Relaxed structures: Mo4S5Se3

Biaxial strain was applied to Mo4S5Se3 in the (0001) plane. Positive strain is tensile. The atoms and the rest of the lattice relaxed, so that the only stress is the imposed one.

Mo4S5Se3 (P3m1), -2% biaxial strain in the (0001) plane, relaxed in rev-vdW-DF2 (VASP):
{"group": "P3m1", "cell": {"a": 3.152, "c": 25.397}, "sites": [["Mo", "1a", 0, 0, 0.3772], ["Mo", "1a", 0, 0, 0.8716], ["Mo", "1b", "1/3", "2/3", 0.1242], ["Mo", "1b", "1/3", "2/3", 0.6295], ["S", "1a", 0, 0, 0.0622], ["S", "1a", 0, 0, 0.1862], ["S", "1a", 0, 0, 0.691], ["S", "1b", "1/3", "2/3", 0.4387], ["S", "1b", "1/3", "2/3", 0.81], ["Se", "1a", 0, 0, 0.5608], ["Se", "1b", "1/3", "2/3", 0.3085], ["Se", "1b", "1/3", "2/3", 0.9402]]}

Mo4S5Se3 (P3m1), -1% biaxial strain in the (0001) plane, relaxed in rev-vdW-DF2 (VASP):
{"group": "P3m1", "cell": {"a": 3.184, "c": 25.284}, "sites": [["Mo", "1a", 0, 0, 0.3772], ["Mo", "1a", 0, 0, 0.8715], ["Mo", "1b", "1/3", "2/3", 0.1242], ["Mo", "1b", "1/3", "2/3", 0.6294], ["S", "1a", 0, 0, 0.0624], ["S", "1a", 0, 0, 0.1861], ["S", "1a", 0, 0, 0.6908], ["S", "1b", "1/3", "2/3", 0.4385], ["S", "1b", "1/3", "2/3", 0.8102], ["Se", "1a", 0, 0, 0.561], ["Se", "1b", "1/3", "2/3", 0.3087], ["Se", "1b", "1/3", "2/3", 0.94]]}

Mo4S5Se3 (P3m1), +1% biaxial strain in the (0001) plane, relaxed in rev-vdW-DF2 (VASP):
{"group": "P3m1", "cell": {"a": 3.249, "c": 25.049}, "sites": [["Mo", "1a", 0, 0, 0.3773], ["Mo", "1a", 0, 0, 0.8713], ["Mo", "1b", "1/3", "2/3", 0.1243], ["Mo", "1b", "1/3", "2/3", 0.6296], ["S", "1a", 0, 0, 0.0627], ["S", "1a", 0, 0, 0.1858], ["S", "1a", 0, 0, 0.6906], ["S", "1b", "1/3", "2/3", 0.4383], ["S", "1b", "1/3", "2/3", 0.8103], ["Se", "1a", 0, 0, 0.5614], ["Se", "1b", "1/3", "2/3", 0.3091], ["Se", "1b", "1/3", "2/3", 0.9394]]}

Mo4S5Se3 (P3m1), +2% biaxial strain in the (0001) plane, relaxed in rev-vdW-DF2 (VASP):
{"group": "P3m1", "cell": {"a": 3.281, "c": 24.924}, "sites": [["Mo", "1a", 0, 0, 0.3773], ["Mo", "1a", 0, 0, 0.8711], ["Mo", "1b", "1/3", "2/3", 0.1243], ["Mo", "1b", "1/3", "2/3", 0.6297], ["S", "1a", 0, 0, 0.0629], ["S", "1a", 0, 0, 0.1857], ["S", "1a", 0, 0, 0.6905], ["S", "1b", "1/3", "2/3", 0.4382], ["S", "1b", "1/3", "2/3", 0.8102], ["Se", "1a", 0, 0, 0.5616], ["Se", "1b", "1/3", "2/3", 0.3093], ["Se", "1b", "1/3", "2/3", 0.9391]]}

Mo4S5Se3 (P3m1), +2% biaxial strain in the (0001) plane, other dimensions held, relaxed in rev-vdW-DF2 (VASP):
{"group": "P3m1", "cell": {"a": 3.281, "c": 25.173}, "sites": [["Mo", "1a", 0, 0, 0.3773], ["Mo", "1a", 0, 0, 0.8711], ["Mo", "1b", "1/3", "2/3", 0.1243], ["Mo", "1b", "1/3", "2/3", 0.6296], ["S", "1a", 0, 0, 0.0634], ["S", "1a", 0, 0, 0.1851], ["S", "1a", 0, 0, 0.6899], ["S", "1b", "1/3", "2/3", 0.4377], ["S", "1b", "1/3", "2/3", 0.8108], ["Se", "1a", 0, 0, 0.5622], ["Se", "1b", "1/3", "2/3", 0.3099], ["Se", "1b", "1/3", "2/3", 0.9386]]}
